Relaxed structures: Li3AlGa2S3Se3

One point defect at a time was put into Li3AlGa2S3Se3: Li vacancy (site 2 of 2); Al interstitial. The perfect cell has 36 atoms. Its lattice was held, and the atoms relaxed.

Li3AlGa2S3Se3 (Cm), relaxed in rVV10:
{"group": "Cm", "cell": {"a": 6.373, "b": 11.022, "c": 6.613, "beta": 108.78}, "sites": [["Al", "2a", 0.2292, 0, 0.0193], ["Ga", "4b", 0.2347, 0.3338, 0.0388], ["Li", "2a", 0.244, 0.5, 0.565], ["Li", "4b", 0.2445, 0.1708, 0.5651], ["S", "2a", 0.4858, 0, 0.808], ["S", "4b", 0.4967, 0.3365, 0.807], ["Se", "2a", 0.4856, 0.5, 0.2672], ["Se", "4b", 0.4748, 0.1632, 0.2689]]}

Li3AlGa2S3Se3 (Cm), relaxed in r2SCAN+rVV10:
{"group": "Cm", "cell": {"a": 6.255, "b": 10.83, "c": 6.531, "beta": 108.63}, "sites": [["Al", "2a", 0.4353, 0, 0.9745], ["Ga", "4b", 0.4319, 0.3337, 0.9632], ["Li", "2a", 0.4237, 0.5, 0.4407], ["Li", "4b", 0.424, 0.1694, 0.4403], ["S", "2a", 0.1775, 0, 0.1877], ["S", "4b", 0.1707, 0.3354, 0.1878], ["Se", "2a", 0.1836, 0.5, 0.732], ["Se", "4b", 0.1902, 0.1646, 0.7316]]}

A neutral Li vacancy (site 2 of 2) in Li3AlGa2S3Se3 (Cm), 36-atom cell, relaxed in rVV10:
35
Lattice="-2.6619 -4.8268 -6.3488 2.8492 4.7187 -6.3488 8.0923 -4.6721 4.9177" pbc="T T T"
S 1.6 -0.883 -11.723
Li 3.551 -2.107 -10.53
Li -0.075 -2.009 -10.038
Li 1.725 1.11 -10.046
Se 5.635 -3.196 -9.035
Se 1.941 -3.326 -8.586
Se 3.879 -0.076 -8.601
Se -1.624 -3.333 -8.093
Se 1.975 3.068 -8.091
Se 0.217 -0.093 -8.023
Ga 7.63 -4.406 -7.841
Ga 4.008 -4.481 -7.43
Al 5.862 -1.24 -7.314
Ga 2.209 -1.289 -6.943
Ga 4.003 1.901 -6.914
Al 0.368 -4.449 -6.818
S 6.011 -5.629 -6.349
S 7.845 -2.361 -6.346
S 4.156 -2.354 -5.906
S 2.312 -5.595 -5.848
S 6.035 0.721 -5.846
S 0.539 -2.505 -5.359
S 2.368 0.82 -5.344
Li 4.402 -6.725 -4.658
Li 8.061 -0.384 -4.661
Li 2.641 -3.565 -4.203
Li 4.43 -0.469 -4.19
Li 0.731 -0.484 -3.724
Se 4.566 -4.806 -2.682
Se 6.504 -1.64 -2.704
Se 2.802 -1.578 -2.192
Ga 6.597 -5.985 -1.526
Al 8.497 -2.761 -1.414
Ga 4.84 -2.788 -1.082
S 6.868 -3.9 0.035

A neutral Li vacancy (site 2 of 2) in Li3AlGa2S3Se3 (Cm), 36-atom cell, relaxed in r2SCAN+rVV10:
35
Lattice="-2.6197 -4.7401 -6.2752 2.7951 4.6388 -6.2752 7.9456 -4.5874 4.868" pbc="T T T"
S 1.544 -0.868 -11.616
Li 3.489 -2.051 -10.372
Li -0.086 -1.978 -9.895
Li 1.685 1.09 -9.902
Se 5.53 -3.155 -8.928
Se 1.91 -3.241 -8.474
Se 3.783 -0.07 -8.485
Se -1.615 -3.256 -7.992
Se 1.956 3.02 -7.988
Se 0.19 -0.092 -7.938
Ga 7.488 -4.324 -7.742
Ga 3.934 -4.379 -7.31
Al 5.747 -1.22 -7.257
Al 0.353 -4.363 -6.778
Ga 2.155 -1.248 -6.842
Ga 3.94 1.875 -6.834
S 5.896 -5.518 -6.292
S 7.698 -2.326 -6.289
S 4.079 -2.336 -5.856
S 2.271 -5.497 -5.799
S 5.911 0.732 -5.802
S 0.523 -2.436 -5.323
S 2.328 0.774 -5.317
Li 4.326 -6.6 -4.573
Li 7.901 -0.399 -4.574
Li 2.585 -3.507 -4.123
Li 4.349 -0.461 -4.114
Li 0.727 -0.458 -3.645
Se 4.499 -4.706 -2.64
Se 6.364 -1.583 -2.648
Se 2.755 -1.564 -2.164
Ga 6.481 -5.864 -1.492
Al 8.33 -2.706 -1.434
Ga 4.751 -2.738 -1.051
S 6.722 -3.842 0.014

A neutral Al interstitial in Li3AlGa2S3Se3 (Cm), 36-atom cell, relaxed in rVV10:
37
Lattice="-2.6619 -4.8268 -6.3488 2.8492 4.7187 -6.3488 8.0923 -4.6721 4.9177" pbc="T T T"
Li 3.547 -2.123 -10.547
Se 5.625 -3.225 -8.966
Se 1.887 -3.273 -8.593
Se 3.906 -0.144 -8.619
Se 0.306 0.127 -8.31
Se 1.915 3.046 -7.964
Ga 7.672 -4.403 -7.833
Ga 3.875 -4.34 -7.443
Al 5.828 -1.262 -7.33
Ga 4.056 1.923 -7.09
Ga 2.191 -1.208 -7.028
Al 0.363 -4.469 -6.886
S 7.693 -2.378 -6.243
S 6.108 -5.738 -6.028
S 2.265 -5.547 -5.863
S 4.209 -2.353 -5.877
S 6.061 0.674 -5.888
S -1.157 -5.568 -5.397
S 0.613 -2.556 -5.367
S 2.291 0.658 -5.374
Li 6.08 -3.198 -4.596
Li 8.034 -0.342 -4.571
Li 2.587 -3.501 -4.241
Li 4.358 -0.372 -4.225
Li 2.928 2.609 -4.048
Li 0.798 -0.577 -3.76
Li -0.92 -3.702 -3.74
Al 6.42 -5.878 -3.589
Se 4.41 -4.729 -2.935
Se 6.599 -1.613 -2.561
Se 2.874 -1.567 -2.27
Se 1.018 1.242 -1.941
Al 8.509 -2.782 -1.301
Ga 6.672 -5.994 -1.076
Ga 4.826 -2.758 -1.076
S 6.859 -3.876 0.117
Li 6.606 -1.976 1.648

A neutral Al interstitial in Li3AlGa2S3Se3 (Cm), 36-atom cell, relaxed in r2SCAN+rVV10 (doubtful: this method may have relaxed the cell to another structure than the given one):
37
Lattice="-2.6197 -4.7401 -6.2752 2.7951 4.6388 -6.2752 7.9456 -4.5874 4.868" pbc="T T T"
Li 3.472 -2.073 -10.413
Se 5.526 -3.158 -8.89
Se 1.913 -3.231 -8.471
Se 3.811 -0.124 -8.521
Se 0.321 0.076 -8.249
Se 1.914 3.017 -8.008
Ga 7.468 -4.372 -7.79
Ga 3.911 -4.345 -7.312
Al 5.71 -1.227 -7.281
Ga 3.938 1.89 -6.981
Al 0.344 -4.386 -6.865
Ga 2.175 -1.218 -6.949
S 5.903 -5.536 -6.215
S 7.53 -2.371 -6.159
S 5.921 0.71 -5.863
S 2.22 -5.472 -5.818
S 4.113 -2.31 -5.832
S -1.231 -5.48 -5.414
S 2.278 0.728 -5.408
S 0.623 -2.499 -5.287
Li 4.006 -6.638 -4.595
Li 5.97 -3.303 -4.565
Li 7.812 -0.307 -4.475
Li 2.526 -3.463 -4.173
Li 4.317 -0.391 -4.14
Li 2.752 2.616 -3.84
Li -0.89 -3.687 -3.701
Li 0.875 -0.516 -3.721
Al 6.34 -5.761 -3.029
Se 4.315 -4.616 -2.878
Se 6.386 -1.595 -2.616
Se 2.793 -1.562 -2.232
Se 0.996 1.276 -1.971
Al 8.338 -2.684 -1.453
Ga 4.725 -2.696 -1.054
Ga 6.578 -5.893 -0.73
S 6.732 -3.732 0.104
